Magnetic moments of Ca2Ni2Zn (C2/c)

The starting structure is that of Ca2Pt2Ga (C2/c), with Pt replaced by Ni, and Ga replaced by Zn.

Method
VASP relaxed the atoms and the lattice in PBE, with PBE PAW potentials (Ca_pv, Ni_pv, Zn), a 520 eV cutoff, Gaussian smearing of 0.1 eV and 6×6×4 k-points along the computed cell's own vectors. The spins are collinear and spin–orbit coupling is left out, so no moment has an orbital part. An atom's moment is the part within a sphere round it, so the atoms' moments needn't add up to the cell's.

Computing times, on virtual CPUs of a shared Intel Xeon server
Method | k-points | Work | Runs | Total CPU time
PBE (VASP) | 6×6×4 | 1 cell of 10 atoms, relaxed | 5 | 19 h
A total includes any relaxation, mostly from another method's geometry, and further runs for band edges, spin states, other properties or references, whose cells and meshes can differ.

The PBE formation energy is against the pure elements, each relaxed by the same method, and has no fitted corrections. In a test on known compounds, such values lay typically 0.05 eV per atom from measured enthalpies, and over 0.18 in one case of ten. It doesn't show whether the crystal is stable against other compounds.

Results
Net spin moment of the 10-atom cell: PBE gives 0.00 μB
Formation energy: PBE gives −0.251 eV/atom
Volume: PBE gives 19.38 Å³ per atom

In PBE the state given has no atom with a moment of 0.1 μB or more, and no gap or one of under 0.1 eV. Its spins started with sizes of 1.5 μB on Ni. The crystal was first relaxed from a start with parallel spins, and two other patterns of signs were then tried at that geometry. Both ended with much the same moments as the first. An order that wasn't tried may lie lower. The relaxation kept the symmetry of the atoms and their starting spins. Any distortions of under 0.02 Å were then averaged out.

Structure
The crystal is monoclinic (C2/c). Its 10-atom cell in JSON:
{"lattice_angstrom": [[4.6787, -2.7628, -0.0355], [4.6787, 2.7628, -0.0355], [-1.6491, 0.0, 7.5084]], "species": ["Ca", "Ca", "Ca", "Ca", "Ni", "Ni", "Ni", "Ni", "Zn", "Zn"], "fractional": [[0.5107, 0.7866, 0.6475], [0.2134, 0.4893, 0.8525], [0.4893, 0.2134, 0.3525], [0.7866, 0.5107, 0.1475], [0.7233, 0.003, 0.995], [0.997, 0.2767, 0.505], [0.2767, 0.997, 0.005], [0.003, 0.7233, 0.495], [0.8849, 0.1151, 0.75], [0.1151, 0.8849, 0.25]]}

Spin moments in μB, in the same order of atoms:
PBE: 0.00 0.00 0.00 0.00 0.00 0.00 0.00 0.00 0.00 0.00